Relaxed structures: Sr2La2NiW2O12

Hydrostatic pressure was applied to Sr2La2NiW2O12. The atoms and the lattice relaxed at each pressure.

Sr2La2NiW2O12 (R-3m), at 5 GPa, spin-polarized, relaxed in r2SCAN (VASP):
{"group": "R-3m", "cell": {"a": 5.512, "c": 26.393}, "sites": [["La", "6c", 0, 0, 0.2919], ["Ni", "3a", 0, 0, 0], ["O", "18h", 0.0073, 0.5036, 0.8777], ["O", "18h", 0.0163, 0.5082, 0.2927], ["Sr", "6c", 0, 0, 0.1336], ["W", "6c", 0, 0, 0.4227]]}

Sr2La2NiW2O12 (R-3m), at 5 GPa, spin-polarized, relaxed in PBEsol (Quantum ESPRESSO):
{"group": "R-3m", "cell": {"a": 5.472, "c": 26.169}, "sites": [["La", "6c", 0, 0, 0.292], ["Ni", "3a", 0, 0, 0], ["O", "18h", 0.01, 0.505, 0.8773], ["O", "18h", 0.0153, 0.5076, 0.2929], ["Sr", "6c", 0, 0, 0.1333], ["W", "6c", 0, 0, 0.4229]]}

Sr2La2NiW2O12 (R-3m), at 10 GPa, spin-polarized, relaxed in r2SCAN (VASP):
{"group": "R-3m", "cell": {"a": 5.464, "c": 26.076}, "sites": [["La", "6c", 0, 0, 0.2916], ["Ni", "3a", 0, 0, 0], ["O", "18h", 0.0098, 0.5049, 0.8769], ["O", "18h", 0.015, 0.5075, 0.2924], ["Sr", "6c", 0, 0, 0.1326], ["W", "6c", 0, 0, 0.4235]]}

Sr2La2NiW2O12 (R-3m), at 10 GPa, spin-polarized, relaxed in PBEsol (Quantum ESPRESSO):
{"group": "R-3m", "cell": {"a": 5.425, "c": 25.851}, "sites": [["La", "6c", 0, 0, 0.2917], ["Ni", "3a", 0, 0, 0], ["O", "18h", 0.0126, 0.5063, 0.8765], ["O", "18h", 0.0141, 0.507, 0.2926], ["Sr", "6c", 0, 0, 0.1323], ["W", "6c", 0, 0, 0.4238]]}

Sr2La2NiW2O12 (R-3m), at 20 GPa, spin-polarized, relaxed in r2SCAN (VASP):
{"group": "R-3m", "cell": {"a": 5.384, "c": 25.566}, "sites": [["La", "6c", 0, 0, 0.2914], ["Ni", "3a", 0, 0, 0], ["O", "18h", 0.0133, 0.5067, 0.2919], ["O", "18h", 0.0142, 0.5071, 0.8757], ["Sr", "6c", 0, 0, 0.1311], ["W", "6c", 0, 0, 0.4248]]}

Sr2La2NiW2O12 (R-3m), at 20 GPa, spin-polarized, relaxed in PBEsol (Quantum ESPRESSO):
{"group": "R-3m", "cell": {"a": 5.346, "c": 25.345}, "sites": [["La", "6c", 0, 0, 0.2915], ["Ni", "3a", 0, 0, 0], ["O", "18h", 0.0125, 0.5062, 0.2921], ["O", "18h", 0.0172, 0.5086, 0.8753], ["Sr", "6c", 0, 0, 0.1306], ["W", "6c", 0, 0, 0.4252]]}
